Relaxed structures: Hf2ZrS6

Biaxial strain was applied to Hf2ZrS6 in the (0001) plane. Positive strain is tensile. The atoms and the rest of the lattice relaxed, so that the only stress is the imposed one.

Hf2ZrS6 (R-3), +0.75% biaxial strain in the (0001) plane, relaxed in PBE+D3(BJ) (VASP):
{"group": "R-3", "cell": {"a": 6.299, "c": 17.176}, "sites": [["Hf", "6c", 0, 0, 0.3333], ["S", "18f", 0, 0.3361, 0.9159], ["Zr", "3a", 0, 0, 0]]}

Hf2ZrS6 (R-3), +1.5% biaxial strain in the (0001) plane, relaxed in PBE+D3(BJ) (VASP):
{"group": "R-3", "cell": {"a": 6.346, "c": 17.123}, "sites": [["Hf", "6c", 0, 0, 0.3333], ["S", "18f", 0, 0.3362, 0.9164], ["Zr", "3a", 0, 0, 0]]}

Hf2ZrS6 (R-3), +2.25% biaxial strain in the (0001) plane, relaxed in PBE+D3(BJ) (VASP):
{"group": "R-3", "cell": {"a": 6.393, "c": 17.066}, "sites": [["Hf", "6c", 0, 0, 0.3333], ["S", "18f", 0, 0.6638, 0.9169], ["Zr", "3a", 0, 0, 0]]}

Hf2ZrS6 (R-3), +2.25% biaxial strain in the (0001) plane, other dimensions held, relaxed in PBE+D3(BJ) (VASP):
{"group": "R-3", "cell": {"a": 6.393, "c": 17.227}, "sites": [["Hf", "6c", 0, 0, 0.3333], ["S", "18f", 0, 0.6638, 0.9175], ["Zr", "3a", 0, 0, 0]]}
